Relaxed structures: MnIr3

One point defect at a time was put into MnIr3: Mn vacancy; Ir vacancy (site 1 of 2); Ir vacancy (site 2 of 2). The perfect cell has 32 atoms. Its lattice was held, and the atoms relaxed.

MnIr3 (I4/mmm), spin-polarized, relaxed in r2SCAN:
{"group": "I4/mmm", "cell": {"a": 3.816, "c": 7.664}, "sites": [["Ir", "2b", 0, 0, 0.5], ["Ir", "4d", 0, 0.5, 0.25], ["Mn", "2a", 0, 0, 0]]}

MnIr3 (I4/mmm), spin-polarized, relaxed in PBEsol:
{"group": "I4/mmm", "cell": {"a": 3.773, "c": 7.553}, "sites": [["Ir", "2b", 0, 0, 0.5], ["Ir", "4d", 0, 0.5, 0.25], ["Mn", "2a", 0, 0, 0]]}

A neutral Mn vacancy in MnIr3 (I4/mmm), 32-atom cell, spin-polarized, relaxed in r2SCAN:
{"group": "I4/mmm", "cell": {"a": 7.632, "c": 15.328}, "sites": [["Ir", "4d", 0, 0.5, 0.25], ["Ir", "4e", 0, 0, 0.2485], ["Ir", "8h", 0.2497, 0.2497, 0], ["Ir", "16n", 0, 0.2473, 0.1227], ["Ir", "16n", 0, 0.2501, 0.3743], ["Mn", "2b", 0, 0, 0.5], ["Mn", "4c", 0, 0.5, 0], ["Mn", "8f", 0.25, 0.25, 0.25]]}

A neutral Mn vacancy in MnIr3 (I4/mmm), 32-atom cell, spin-polarized, relaxed in PBEsol:
{"group": "I4/mmm", "cell": {"a": 7.547, "c": 15.106}, "sites": [["Ir", "4d", 0, 0.5, 0.25], ["Ir", "4e", 0, 0, 0.2483], ["Ir", "8h", 0.248, 0.248, 0.5], ["Ir", "16n", 0, 0.2491, 0.1239], ["Ir", "16n", 0, 0.2499, 0.3741], ["Mn", "2b", 0, 0, 0.5], ["Mn", "4c", 0, 0.5, 0], ["Mn", "8f", 0.25, 0.25, 0.25]]}

A neutral Ir vacancy (site 1 of 2) in MnIr3 (I4/mmm), 32-atom cell, spin-polarized, relaxed in r2SCAN:
{"group": "I4/mmm", "cell": {"a": 7.632, "c": 15.328}, "sites": [["Ir", "2b", 0, 0, 0.5], ["Ir", "4c", 0, 0.5, 0], ["Ir", "8f", 0.25, 0.25, 0.25], ["Ir", "16n", 0, 0.2489, 0.3756], ["Ir", "16n", 0, 0.2504, 0.1267], ["Mn", "4d", 0, 0.5, 0.25], ["Mn", "4e", 0, 0, 0.249], ["Mn", "8h", 0.2417, 0.2417, 0]]}

A neutral Ir vacancy (site 1 of 2) in MnIr3 (I4/mmm), 32-atom cell, spin-polarized, relaxed in PBEsol:
{"group": "I4/mmm", "cell": {"a": 7.547, "c": 15.106}, "sites": [["Ir", "2b", 0, 0, 0.5], ["Ir", "4c", 0, 0.5, 0], ["Ir", "8f", 0.25, 0.25, 0.25], ["Ir", "16n", 0, 0.2488, 0.1252], ["Ir", "16n", 0, 0.2496, 0.3749], ["Mn", "4d", 0, 0.5, 0.25], ["Mn", "4e", 0, 0, 0.2474], ["Mn", "8h", 0.2469, 0.2469, 0]]}

A neutral Ir vacancy (site 2 of 2) in MnIr3 (I4/mmm), 32-atom cell, spin-polarized, relaxed in r2SCAN:
{"group": "I-4m2", "cell": {"a": 7.632, "c": 15.328}, "sites": [["Ir", "2b", 0, 0, 0.5], ["Ir", "2c", 0, 0.5, 0.25], ["Ir", "2d", 0, 0.5, 0.75], ["Ir", "4e", 0, 0, 0.2473], ["Ir", "4f", 0, 0.5, 0.0006], ["Ir", "8g", 0.2497, 0.2497, 0], ["Ir", "8h", 0.2494, 0.2506, 0.25], ["Ir", "8i", 0, 0.2511, 0.3739], ["Ir", "8i", 0, 0.2533, 0.8766], ["Mn", "8i", 0, 0.2421, 0.1208], ["Mn", "8i", 0, 0.2488, 0.6261]]}

A neutral Ir vacancy (site 2 of 2) in MnIr3 (I4/mmm), 32-atom cell, spin-polarized, relaxed in PBEsol:
{"group": "I-4m2", "cell": {"a": 7.547, "c": 15.106}, "sites": [["Ir", "2b", 0, 0, 0.5], ["Ir", "2c", 0, 0.5, 0.25], ["Ir", "2d", 0, 0.5, 0.75], ["Ir", "4e", 0, 0, 0.2475], ["Ir", "4f", 0, 0.5, 0.5001], ["Ir", "8g", 0.2491, 0.2491, 0], ["Ir", "8h", 0.2498, 0.2502, 0.25], ["Ir", "8i", 0, 0.2492, 0.877], ["Ir", "8i", 0, 0.2498, 0.3742], ["Mn", "8i", 0, 0.2458, 0.1223], ["Mn", "8i", 0, 0.2507, 0.626]]}
